Computed properties of ZrTi5N8 (Cmmm)

ZrTi5N8 was built from Ti3O4 (I4/mmm) by replacing 16.7% of the Ti by Zr in an ordered pattern, then replacing O by N.

How was it computed?
We optimised the atoms and lattice with plane-wave r2SCAN in VASP, keeping the symmetry. For comparison we relaxed it with PBEsol (VASP) and the machine-learned potential MACE-MPA-0.

Computing times, on virtual CPUs of a shared AMD EPYC server
Method | k-points | One run
r2SCAN (VASP) | 7×7×6 | not given
PBEsol (VASP) | 7×7×6 | not given
OFR2 (VASP) | 7×7×6 | not given
MACE-MPA-0 | n/a | under 1 s on 1 CPU
PBEsol+DMFT (w2dynamics) | 8×8×6 | 14 min on 8 CPUs
One run is the wall time to compute the 14-atom cell from scratch, at fixed geometry with those k-points, plus any analysis of its bands, orbitals and charges, which differs between methods. DMFT's k-points and times are for primitive cells, which can have fewer atoms, and one run covers its bands and all the iterations of its loop.

A machine-learned potential finds that this structure, once disturbed, distorts and gains at least 31 meV per atom. The density of states is a broadened average over interpolated bands, and can be 20% or more from the value at the Fermi level itself.

What does the calculation predict?
Property | Method and value
Formation energy (eV/atom) | r2SCAN gives −1.503, PBEsol gives −1.426, MACE-MPA-0 gives −1.311
Volume per atom (Å³) | r2SCAN gives 10.76, PBEsol gives 10.53, MACE-MPA-0 gives 10.89
Density of states within 0.4 eV of E_F (states/eV per atom) | r2SCAN gives 0.30, PBEsol gives 0.34

It has no band gap in r2SCAN, and the states at the Fermi level are mainly N p and Ti d. The tight-binding model GFN1-xTB disagrees on the volume per atom, giving 9.63 Å³. Dynamical mean-field theory (PBEsol+DMFT in w2dynamics; U = 4.6 eV and J = 0.57 eV on Ti d; a static U of 6 eV on N p) describes the paramagnet at 600 K. Such results depend on U and J, and some true Mott insulators stay metals. The paramagnet is a Fermi liquid. It has a mass enhancement of 1.1 and no large unscreened d moment.

What is known of its stability?
At 0 K, MACE-MPA-0 finds it unstable, with imaginary vibration at the zone centre (down to 273i cm⁻¹).

Where are the atoms?
The crystal is orthorhombic (Cmmm). Its primitive cell in extended XYZ format, in Å:
14
Lattice="2.101 2.101 -4.2595 2.101 2.101 4.2595 4.2085 -4.2085 0" pbc="T T T"
N 4.193 -2.045 0
N 4.218 2.039 0
N 2.163 -0.016 0
N 6.247 0.009 0
N 2.101 2.101 -2.154
N 4.205 -0.003 2.027
N 2.101 2.101 2.154
N 4.205 -0.003 -2.027
Zr 0 0 0
Ti 4.205 -0.003 0
Ti 4.191 -2.09 2.13
Ti 2.119 -0.018 -2.13
Ti 2.119 -0.018 2.13
Ti 4.191 -2.09 -2.13